Relaxed structures: Ni3C

The amount of Al in Ni3C was varied, by putting it in place of one Ni atom in cells of 32 and 8 atoms. In each cell the atoms and the lattice relaxed.

Ni3C (R-3c), relaxed in HISS:
{"group": "R-3c", "cell": {"a": 4.544, "c": 12.615}, "sites": [["C", "6b", 0, 0, 0], ["Ni", "18e", 0, 0.3318, 0.75]]}

Al substituting for Ni in Ni3C (R-3c), 4.17% Al, relaxed in r2SCAN:
32
Lattice="0 -5.2917 -4.3005 -4.5742 -2.6235 4.2732 -4.5742 2.6235 -4.2732" pbc="T T T"
Ni -3.842 -3.96 -5.358
Ni -3.822 -1.355 -5.35
Ni -6.092 -2.668 -5.339
Ni -7.63 -5.287 -3.216
Ni -3.034 -5.26 -3.232
Al -5.519 -3.969 -3.225
Ni -0.774 -3.969 -3.225
Ni -7.63 -2.65 -3.235
Ni -3.034 -2.678 -3.219
Ni -5.33 -1.347 -3.231
Ni -3.072 -0.016 -3.215
Ni -5.335 1.284 -3.21
C -4.508 -2.576 -2.088
C -0.002 -2.644 -2.146
C -6.86 1.307 -2.139
C -2.305 1.294 -2.126
Ni -3.822 -6.583 -1.1
Ni -6.092 -5.27 -1.112
Ni -3.842 -3.977 -1.093
Ni -6.097 -2.62 -1.094
Ni -1.517 -2.631 -1.073
Ni -8.361 -1.323 -1.075
Ni -3.68 -1.323 -1.075
Ni -6.097 -0.026 -1.057
Ni -1.517 -0.015 -1.078
C -4.508 -0.07 -0.062
C -6.86 -3.953 -0.011
C -2.305 -3.94 -0.024
C -0.002 -0.002 -0.004
Ni -5.335 -3.93 1.06
Ni -3.072 -2.63 1.065
Ni -5.33 -1.299 1.081

Al substituting for Ni in Ni3C (R-3c), 4.17% Al, relaxed in PBEsol:
32
Lattice="0 -5.2704 -4.2945 -4.5543 -2.6109 4.2647 -4.5543 2.6109 -4.2647" pbc="T T T"
Ni -3.824 -3.944 -5.352
Ni -6.062 -2.65 -5.339
Ni -3.804 -1.354 -5.343
Ni -7.601 -5.264 -3.211
Ni -3.019 -5.237 -3.228
Al -5.502 -3.953 -3.221
Ni -0.774 -3.953 -3.221
Ni -3.019 -2.668 -3.214
Ni -7.601 -2.642 -3.231
Ni -5.304 -1.332 -3.222
Ni -3.059 -0.018 -3.21
Ni -5.311 1.275 -3.204
C -4.49 -2.568 -2.089
C -0.004 -2.633 -2.142
C -6.829 1.301 -2.132
C -2.291 1.289 -2.125
Ni -3.804 -6.552 -1.098
Ni -6.062 -5.256 -1.103
Ni -3.824 -3.961 -1.089
Ni -6.069 -2.605 -1.089
Ni -1.513 -2.616 -1.072
Ni -8.322 -1.318 -1.074
Ni -3.667 -1.318 -1.074
Ni -6.069 -0.031 -1.058
Ni -1.513 -0.019 -1.075
C -4.49 -0.067 -0.058
C -6.829 -3.936 -0.016
C -2.291 -3.924 -0.022
C -0.004 -0.002 -0.005
Ni -5.311 -3.91 1.057
Ni -3.059 -2.617 1.062
Ni -5.304 -1.303 1.075

Al substituting for Ni in Ni3C (R-3c), 4.17% Al, relaxed in HSE06:
32
Lattice="0 -5.3023 -4.2668 -4.581 -2.629 4.2399 -4.581 2.629 -4.2399" pbc="T T T"
Ni -3.842 -3.981 -5.314
Ni -6.117 -2.675 -5.3
Ni -3.813 -1.34 -5.312
C -2.289 -1.33 -4.246
Ni -7.646 -5.309 -3.19
Ni -3.046 -5.285 -3.21
Al -5.543 -3.977 -3.2
Ni -0.761 -3.977 -3.2
Ni -3.046 -2.669 -3.19
Ni -7.646 -2.644 -3.211
Ni -5.337 -1.373 -3.211
Ni -3.059 -0.007 -3.193
Ni -5.351 1.3 -3.185
C -0.003 -2.651 -2.129
C -4.515 -2.577 -2.061
C -2.306 1.299 -2.107
Ni -3.813 -6.614 -1.088
Ni -6.117 -5.279 -1.1
Ni -3.842 -3.972 -1.087
Ni -1.515 -2.654 -1.066
Ni -6.098 -2.638 -1.087
Ni -8.394 -1.326 -1.067
Ni -3.693 -1.326 -1.067
Ni -1.515 0.003 -1.067
Ni -6.098 -0.014 -1.047
C -4.515 -0.075 -0.072
C -2.306 -3.95 -0.027
C -0.003 -0.001 -0.004
Ni -5.351 -3.951 1.051
Ni -3.059 -2.644 1.06
Ni -5.337 -1.279 1.078
C -2.289 -1.321 2.112

Al substituting for Ni in Ni3C (R-3c), 4.17% Al, relaxed in HISS:
32
Lattice="0 -5.2832 -4.2377 -4.5637 -2.621 4.2129 -4.5637 2.621 -4.2129" pbc="T T T"
C -4.566 -0.021 -6.328
Ni -3.825 -3.97 -5.277
Ni -6.098 -2.667 -5.262
Ni -3.794 -1.328 -5.278
C -2.282 -1.325 -4.214
Ni -7.619 -5.295 -3.167
Ni -3.037 -5.271 -3.19
Al -5.527 -3.962 -3.178
Ni -0.753 -3.962 -3.178
Ni -3.037 -2.654 -3.167
Ni -7.619 -2.629 -3.19
Ni -5.318 -1.376 -3.19
Ni -3.042 -0.005 -3.173
Ni -5.334 1.303 -3.164
C -2.297 1.294 -2.092
C -4.498 -2.566 -2.041
Ni -3.794 -6.597 -1.078
Ni -6.098 -5.257 -1.095
Ni -3.825 -3.955 -1.08
Ni -1.506 -2.651 -1.058
Ni -6.073 -2.634 -1.078
Ni -8.37 -1.321 -1.059
Ni -3.682 -1.321 -1.059
Ni -1.506 0.01 -1.061
Ni -6.073 -0.008 -1.041
C -4.498 -0.075 -0.078
C -2.297 -3.936 -0.027
Ni -5.334 -3.945 1.045
Ni -3.042 -2.637 1.054
Ni -5.318 -1.265 1.071
C -2.282 -1.316 2.096
C -4.566 -2.62 4.209

Al substituting for Ni in Ni3C (R-3c), 16.7% Al, relaxed in r2SCAN:
8
Lattice="-2.3027 -4.0286 -0.0244 4.6054 0 0 -2.3027 1.3694 4.327" pbc="T T T"
Al 1.35 -2.679 1.063
Ni -0.776 -1.291 1.072
Ni 1.527 -0.038 1.079
C -2.259 -1.277 2.223
Ni -1.528 -2.652 3.211
Ni 0.775 -1.337 3.243
Ni -1.434 0.02 3.239
C -2.259 1.317 4.255

Al substituting for Ni in Ni3C (R-3c), 16.7% Al, relaxed in PBEsol:
8
Lattice="-2.2917 -4.0167 -0.0368 4.5834 0 0 -2.2917 1.3787 4.3236" pbc="T T T"
Al 1.347 -2.668 1.053
Ni -0.777 -1.294 1.064
Ni 1.515 -0.025 1.079
C -2.248 -1.263 2.216
Ni -1.519 -2.643 3.195
Ni 0.772 -1.314 3.235
Ni -1.427 0.03 3.234
C -2.248 1.323 4.251

Al substituting for Ni in Ni3C (R-3c), 16.7% Al, relaxed in HSE06:
8
Lattice="-2.302 -4.0359 -0.0279 4.6039 0 0 -2.302 1.3758 4.3061" pbc="T T T"
Al 1.341 -2.683 1.056
Ni -0.777 -1.271 1.072
Ni 1.525 -0.059 1.067
C -2.258 -1.272 2.218
Ni -1.517 -2.637 3.188
Ni 0.785 -1.353 3.229
Ni -1.444 0.023 3.223
C -2.258 1.318 4.227

Al substituting for Ni in Ni3C (R-3c), 16.7% Al, relaxed in HISS:
8
Lattice="-2.2932 -4.0188 -0.0254 4.5865 0 0 -2.2932 1.3675 4.281" pbc="T T T"
Al 1.334 -2.672 1.051
Ni -0.774 -1.258 1.069
Ni 1.519 -0.068 1.058
C -2.25 -1.266 2.209
Ni -1.508 -2.62 3.173
Ni 0.785 -1.357 3.211
Ni -1.442 0.021 3.204
C -2.25 1.308 4.2
